Mn2Fe5 (R-3m)

The starting structure is that of Fe (Fm-3m), with 2/7 of the Fe replaced by Mn in one ordered arrangement.

VASP relaxed the cell in PBE, with PBE PAW potentials (Mn_pv, Fe), a 500 eV cutoff, Gaussian smearing of 0.1 eV. A copy was also relaxed with the machine-learned potential MACE-MPA-0.

Computing times, on virtual CPUs of a shared server
Method | k-points | One run
PBE (VASP) | 18×18×18 | 3.6 min on 8 CPUs
r2SCAN (VASP) | 18×18×18 | 5.8 min on 8 CPUs
MACE-MPA-0 | n/a | under 1 s on 1 CPU
One run is the wall time to compute the 7-atom cell from scratch, at fixed geometry with those k-points, plus any analysis of its bands, orbitals and charges, which differs between methods.

The properties listed below are for a state without spin. A further run found that under PBEsol, which tends to favour moments less than PBE does, a magnetic state lies lower, so the missing moment very likely comes from the set-up. The formation energy's elemental references include antiferromagnetic fcc Mn. The density of states is a broadened average over interpolated bands, and can be 20% or more from the value at the Fermi level itself.

The crystal is trigonal (R-3m). Its primitive cell in extended XYZ format, in Å:
7
Lattice="0 2.447 0 0 1.2235 2.1192 14.0072 -1.2235 -0.7064" pbc="T T T"
Mn 8.031 2.447 1.413
Mn 5.976 0 0
Fe 0 0 0
Fe 12.025 0 0
Fe 10.022 1.224 0.706
Fe 3.985 1.224 0.706
Fe 1.982 2.447 1.413

Property | Method and value
Formation energy (eV/atom) | PBE gives 0.133, MACE-MPA-0 gives 0.061
Volume per atom (Å³) | PBE gives 10.38, MACE-MPA-0 gives 10.88
Bulk modulus (GPa) | MACE-MPA-0 gives 77
Density of states at E_F (states/eV per atom) | PBE gives 1.75

It has no band gap in PBE, and the states at the Fermi level are mainly Fe d and Mn d. The force field MEAM disagrees on the bulk modulus, giving 161 GPa.

At 0 K, MACE-MPA-0 finds no imaginary vibration at the zone centre. In PBE it is unstable against its elements, as long as it has no moment.